Ca4TeSI2 (P2/m)

This crystal was modelled from Ba4TeSI2 (P2/m) by replacing Ba by Ca.

Method
We optimised the atoms and lattice with plane-wave r2SCAN in our DFT code, keeping the symmetry. For comparison we relaxed it with the hybrid HSE06 (our DFT code), PBEsol (our DFT code) and the machine-learned potential PET-OMat-S.

Computing times, on virtual CPUs of a shared AMD EPYC server
Method | k-points | One run
r2SCAN (our DFT code) | 5×8×5 | 93 s on 1 CPU
PBEsol (our DFT code) | 5×8×5 | 68 s on 1 CPU
r2SCAN+SOC (our DFT code) | 5×8×5 | 1.9 min on 2 CPUs
r2SCAN-L (VASP) | 5×8×5 | not given
HSE06 (our DFT code) | 4×7×4 | 79 s on 4 CPUs
PET-OMat-S | n/a | under 1 s on 1 CPU
One run is the wall time to compute the 8-atom cell from scratch, at fixed geometry with those k-points, plus any analysis of its bands, orbitals and charges, which differs between methods.

The formation energy's elemental references include the I2 molecule and the S8 molecule. HSE06 tends to make a metal's bands too wide and its moments too large, so a GGA is often nearer to measurement. The density of states is a broadened average over interpolated bands, and can be 20% or more from the value at the Fermi level itself.

Structure
The crystal is monoclinic (P2/m). Its primitive cell in POSCAR format:
Ca4TeSI2
1.0
7.5811 0 0.0033
0 4.3282 0
-2.4869 0 7.3455
S Te I Ca
1 1 2 4
Direct
0.5 0.5 0
0 0 0
0 0.5 0.5
0.5 0 0.5
0.2914 0 0.8028
0.7086 0 0.1972
0.2643 0.5 0.2112
0.7357 0.5 0.7888

Properties
Property | r2SCAN | HSE06 | PBEsol | PET-OMat-S
Formation energy (eV/atom) | −1.712 | −1.557 | −1.574 | −1.487
Volume per atom (Å³) | 30.13 | 30.29 | 28.74 | 30.71
Bulk modulus (GPa) | n/a | n/a | 35 | 29
Density of states at E_F (states/eV per atom) | 0.44 | 0.39 | 0.46 | n/a
Shear modulus (GPa) | n/a | n/a | 21 | 17
Debye temperature from elasticity (K) | n/a | n/a | 243 | 220
Highest phonon at Γ (cm⁻¹) | 263 | 262 | 263 | 250

It has no band gap in r2SCAN, and the states at the Fermi level are mainly Ca d. It has none in HSE06 either.

Stability
At 0 K, r2SCAN finds no imaginary vibration at the zone centre.